Relaxed structures: Rh2CoAl4

One point defect at a time was put into Rh2CoAl4: Al vacancy; Co-on-Rh antisite (site 2 of 2). The perfect cell has 28 atoms. Its lattice was held, and the atoms relaxed.

A neutral Al vacancy in Rh2CoAl4 (P4/mmm), 28-atom cell, relaxed in r2SCAN:
27
Lattice="-4.1491 4.1491 -5.7196 -4.1491 -4.1491 5.7196 -4.1491 4.1491 5.7196" pbc="T T T"
Al -4.149 2.075 -1.436
Al -6.22 4.123 -1.447
Co -4.149 -0.011 0.015
Rh -6.24 2.075 0.037
Al -6.252 0.003 1.439
Al -2.046 0.003 1.439
Al -4.149 2.075 1.441
Al -6.252 4.146 1.439
Al -8.298 6.224 1.444
Rh -4.149 0 2.848
Rh -4.149 4.15 2.848
Rh -8.298 0.009 2.858
Rh -8.298 4.14 2.858
Al -4.149 -2.075 4.328
Al -6.228 -0.026 4.273
Al -8.298 2.075 4.251
Al -4.149 2.075 4.274
Al -10.369 4.175 4.273
Al -6.228 4.175 4.273
Co -8.298 0.011 5.735
Co -4.149 0.03 5.689
Rh -10.358 2.075 5.703
Rh -6.239 2.075 5.703
Co -4.149 4.12 5.689
Rh -6.207 -2.075 5.756
Al -6.195 -0.003 7.159
Al -8.298 2.075 7.176

A neutral Al vacancy in Rh2CoAl4 (P4/mmm), 28-atom cell, relaxed in PBEsol:
27
Lattice="-4.1435 4.1435 -5.7084 -4.1435 -4.1435 5.7084 -4.1435 4.1435 5.7084" pbc="T T T"
Al -4.143 2.072 -1.431
Al -6.211 4.116 -1.444
Rh -6.238 2.072 0.039
Al -6.244 0.01 1.44
Al -2.042 0.01 1.44
Al -4.143 2.072 1.437
Al -6.244 4.134 1.44
Al -8.287 6.215 1.441
Rh -4.143 -0.002 2.842
Rh -8.287 0.007 2.851
Rh -8.287 4.137 2.851
Al -8.287 2.072 4.229
Al -4.143 -2.072 4.319
Al -6.22 -0.027 4.264
Al -4.143 2.072 4.264
Al -10.354 4.171 4.264
Al -6.22 4.171 4.264
Rh -6.193 -2.072 5.747
Co -8.287 0.013 5.722
Co -4.143 0.03 5.678
Rh -10.342 2.072 5.693
Rh -6.232 2.072 5.693
Co -8.287 4.131 5.722
Co -4.143 4.113 5.678
Al -6.186 -0.01 7.148
Al -8.287 2.072 7.162
Rh -8.287 0.002 8.551

A neutral Co-on-Rh antisite (site 2 of 2) in Rh2CoAl4 (P4/mmm), 28-atom cell, relaxed in r2SCAN:
{"group": "I4/mmm", "cell": {"a": 8.298, "c": 11.439}, "sites": [["Al", "16n", 0, 0.2403, 0.3759], ["Al", "16n", 0, 0.2515, 0.1269], ["Co", "2b", 0, 0, 0.5], ["Co", "8h", 0.2499, 0.2499, 0.5], ["Rh", "2a", 0, 0, 0], ["Rh", "4c", 0, 0.5, 0], ["Rh", "8f", 0.25, 0.25, 0.25]]}

A neutral Co-on-Rh antisite (site 2 of 2) in Rh2CoAl4 (P4/mmm), 28-atom cell, relaxed in PBEsol:
{"group": "I4/mmm", "cell": {"a": 8.287, "c": 11.417}, "sites": [["Al", "16n", 0, 0.2408, 0.3759], ["Al", "16n", 0, 0.2515, 0.1272], ["Co", "2b", 0, 0, 0.5], ["Co", "8h", 0.2497, 0.2497, 0], ["Rh", "2a", 0, 0, 0], ["Rh", "4c", 0, 0.5, 0], ["Rh", "8f", 0.25, 0.25, 0.25]]}
